Relaxed structures: Zn6Se5Te

One point defect at a time was put into Zn6Se5Te: Zn vacancy (site 2 of 3); Te-on-Se antisite (site 2 of 2). The perfect cell has 36 atoms. Its lattice was held, and the atoms relaxed.

Zn6Se5Te (P31m), relaxed in r2SCAN (VASP):
{"group": "P31m", "cell": {"a": 7.013, "c": 6.66}, "sites": [["Se", "2b", "1/3", "2/3", 0.8746], ["Se", "3c", 0, 0.6612, 0.3749], ["Te", "1a", 0, 0, 0.8721], ["Zn", "1a", 0, 0, 0.4781], ["Zn", "2b", "1/3", "2/3", 0.5041], ["Zn", "3c", 0, 0.6507, 0.0058]]}

Zn6Se5Te (P31m), relaxed in PBEsol (VASP):
{"group": "P31m", "cell": {"a": 6.981, "c": 6.622}, "sites": [["Se", "2b", "1/3", "2/3", 0.126], ["Se", "3c", 0, 0.3386, 0.6249], ["Te", "1a", 0, 0, 0.1266], ["Zn", "1a", 0, 0, 0.5206], ["Zn", "2b", "1/3", "2/3", 0.497], ["Zn", "3c", 0, 0.3504, 0.9941]]}

A neutral Zn vacancy (site 2 of 3) in Zn6Se5Te (P31m), 36-atom cell, spin-polarized, relaxed in r2SCAN (VASP):
{"group": "R3", "cell": {"a": 12.148, "c": 19.981}, "sites": [["Se", "3a", 0, 0, 0.0419], ["Se", "3a", 0, 0, 0.3746], ["Se", "3a", 0, 0, 0.7145], ["Se", "9b", 0.002, 0.3341, 0.3756], ["Se", "9b", 0.2157, 0.1052, 0.875], ["Se", "9b", 0.2204, 0.446, 0.2077], ["Se", "9b", 0.2205, 0.4455, 0.8747], ["Te", "9b", 0.0019, 0.6674, 0.3758], ["Zn", "3a", 0, 0, 0.1656], ["Zn", "3a", 0, 0, 0.4988], ["Zn", "9b", 0.0057, 0.3363, 0.5006], ["Zn", "9b", 0.0063, 0.6701, 0.5081], ["Zn", "9b", 0.2064, 0.0939, 0.6637], ["Zn", "9b", 0.2144, 0.4479, 0.662], ["Zn", "9b", 0.2159, 0.4488, 0.9975]]}

A neutral Zn vacancy (site 2 of 3) in Zn6Se5Te (P31m), 36-atom cell, spin-polarized, relaxed in PBEsol (VASP):
{"group": "R3", "cell": {"a": 12.091, "c": 19.865}, "sites": [["Se", "3a", 0, 0, 0.0417], ["Se", "3a", 0, 0, 0.3837], ["Se", "3a", 0, 0, 0.7083], ["Se", "9b", 0.0022, 0.3348, 0.0423], ["Se", "9b", 0.2108, 0.1035, 0.5404], ["Se", "9b", 0.2201, 0.4452, 0.541], ["Se", "9b", 0.2202, 0.4459, 0.8747], ["Te", "9b", 0.0015, 0.6674, 0.0425], ["Zn", "3a", 0, 0, 0.1663], ["Zn", "3a", 0, 0, 0.8322], ["Zn", "9b", 0.0066, 0.6707, 0.1752], ["Zn", "9b", 0.0077, 0.3369, 0.1675], ["Zn", "9b", 0.2057, 0.0941, 0.3309], ["Zn", "9b", 0.215, 0.4481, 0.3277], ["Zn", "9b", 0.2154, 0.4492, 0.6639]]}

A neutral Te-on-Se antisite (site 2 of 2) in Zn6Se5Te (P31m), 36-atom cell, relaxed in r2SCAN (VASP):
{"group": "R3", "cell": {"a": 12.148, "c": 19.981}, "sites": [["Se", "3a", 0, 0, 0.0422], ["Se", "3a", 0, 0, 0.375], ["Se", "9b", 0.0001, 0.3359, 0.7088], ["Se", "9b", 0.2191, 0.4443, 0.5436], ["Se", "9b", 0.2199, 0.4447, 0.2064], ["Se", "9b", 0.2205, 0.4462, 0.875], ["Te", "3a", 0, 0, 0.7088], ["Te", "9b", 0.0012, 0.667, 0.0425], ["Zn", "3a", 0, 0, 0.1654], ["Zn", "3a", 0, 0, 0.4987], ["Zn", "3a", 0, 0, 0.8388], ["Zn", "9b", 0.0002, 0.668, 0.8399], ["Zn", "9b", 0.0003, 0.334, 0.4986], ["Zn", "9b", 0.2098, 0.4391, 0.3283], ["Zn", "9b", 0.2166, 0.1008, 0.3313], ["Zn", "9b", 0.2169, 0.4492, 0.6659]]}

A neutral Te-on-Se antisite (site 2 of 2) in Zn6Se5Te (P31m), 36-atom cell, relaxed in PBEsol (VASP):
{"group": "R3", "cell": {"a": 12.091, "c": 19.865}, "sites": [["Se", "3a", 0, 0, 0.0418], ["Se", "3a", 0, 0, 0.7087], ["Se", "9b", 0.0026, 0.3338, 0.7088], ["Se", "9b", 0.2192, 0.444, 0.2102], ["Se", "9b", 0.2198, 0.4447, 0.873], ["Se", "9b", 0.2205, 0.1078, 0.8747], ["Te", "3a", 0, 0, 0.3761], ["Te", "9b", 0.0012, 0.6672, 0.7089], ["Zn", "3a", 0, 0, 0.1658], ["Zn", "3a", 0, 0, 0.5063], ["Zn", "3a", 0, 0, 0.832], ["Zn", "9b", 0.0002, 0.6677, 0.5066], ["Zn", "9b", 0.0005, 0.3328, 0.4987], ["Zn", "9b", 0.2104, 0.4398, 0.9951], ["Zn", "9b", 0.2161, 0.449, 0.3327], ["Zn", "9b", 0.2162, 0.1004, 0.9978]]}
